Relaxed structures: BaMnO3

Films of BaMnO3 with (11-20) faces were cut to different thicknesses. Each has the bulk's composition, and bare surfaces. The in-plane lattice was held at the bulk's, and all atoms relaxed.

The (11-20) surface of BaMnO3 (P63/mmc), 5.8 Å film, spin-polarized, not the ground state, relaxed in PBE (Quantum ESPRESSO):
20
Lattice="4.9257 0 0 0 9.975 0 0 0 18.4235" pbc="T T F"
O 1.231 4.229 6.766
O 3.694 5.746 6.766
Ba 1.231 1.865 7.893
Mn 0 4.987 7.914
Mn 2.463 4.987 7.914
Ba 3.694 8.11 7.893
O 3.694 3.503 7.967
O 1.231 6.471 7.967
O 3.694 0.754 9.111
O 1.231 9.221 9.111
O 1.231 4.233 9.312
O 3.694 5.742 9.312
Mn 0 0 10.51
Mn 2.463 0 10.51
O 1.231 1.484 10.457
Ba 3.694 3.123 10.531
Ba 1.231 6.852 10.531
O 3.694 8.491 10.457
O 3.694 0.758 11.657
O 1.231 9.217 11.657

The (11-20) surface of BaMnO3 (P63/mmc), 8.6 Å film, spin-polarized, not the ground state, relaxed in PBE (Quantum ESPRESSO):
30
Lattice="4.9257 0 0 0 9.975 0 0 0 21.3001" pbc="T T F"
O 1.231 4.206 6.594
O 3.694 5.769 6.594
Mn 0 4.987 7.722
Mn 2.463 4.987 7.722
O 3.694 3.501 7.821
O 1.231 6.474 7.821
Ba 1.231 1.934 7.984
Ba 3.694 8.041 7.984
O 1.231 4.236 9.102
O 3.694 5.739 9.102
O 3.694 0.721 9.343
O 1.231 9.254 9.343
Mn 0 0 10.65
Mn 2.463 0 10.65
O 1.231 1.491 10.65
Ba 3.694 3.46 10.65
Ba 1.231 6.515 10.65
O 3.694 8.484 10.65
O 3.694 0.721 11.957
O 1.231 9.254 11.957
O 1.231 4.236 12.198
O 3.694 5.739 12.198
Ba 1.231 1.934 13.317
Ba 3.694 8.041 13.317
O 3.694 3.501 13.479
O 1.231 6.474 13.479
Mn 0 4.987 13.578
Mn 2.463 4.987 13.578
O 1.231 4.206 14.706
O 3.694 5.769 14.706

The (11-20) surface of BaMnO3 (P63/mmc), 11.5 Å film, spin-polarized, not the ground state, relaxed in PBE (Quantum ESPRESSO):
40
Lattice="4.9257 0 0 0 9.975 0 0 0 24.1767" pbc="T T F"
O 1.231 4.226 6.664
O 3.694 5.749 6.664
Mn 0 4.987 7.81
Mn 2.463 4.987 7.81
Ba 1.231 1.938 7.937
O 3.694 3.503 7.906
O 1.231 6.472 7.906
Ba 3.694 8.037 7.937
O 3.694 0.713 9.211
O 1.231 4.232 9.184
O 3.694 5.743 9.184
O 1.231 9.262 9.211
Mn 0 0 10.524
Mn 2.463 0 10.524
O 1.231 1.48 10.559
O 3.694 8.495 10.559
Ba 3.694 3.398 10.698
Ba 1.231 6.577 10.698
O 3.694 0.743 11.789
O 1.231 9.232 11.789
O 1.231 4.244 12.388
O 3.694 5.731 12.388
Ba 1.231 1.589 13.479
Ba 3.694 8.386 13.479
O 3.694 3.508 13.618
O 1.231 6.467 13.618
Mn 0 4.987 13.652
Mn 2.463 4.987 13.652
O 3.694 0.755 14.992
O 1.231 4.275 14.966
O 3.694 5.7 14.966
O 1.231 9.22 14.992
Ba 3.694 3.049 16.24
Ba 1.231 6.926 16.24
O 1.231 1.484 16.271
O 3.694 8.491 16.271
Mn 0 0 16.366
Mn 2.463 0 16.366
O 3.694 0.761 17.512
O 1.231 9.214 17.512
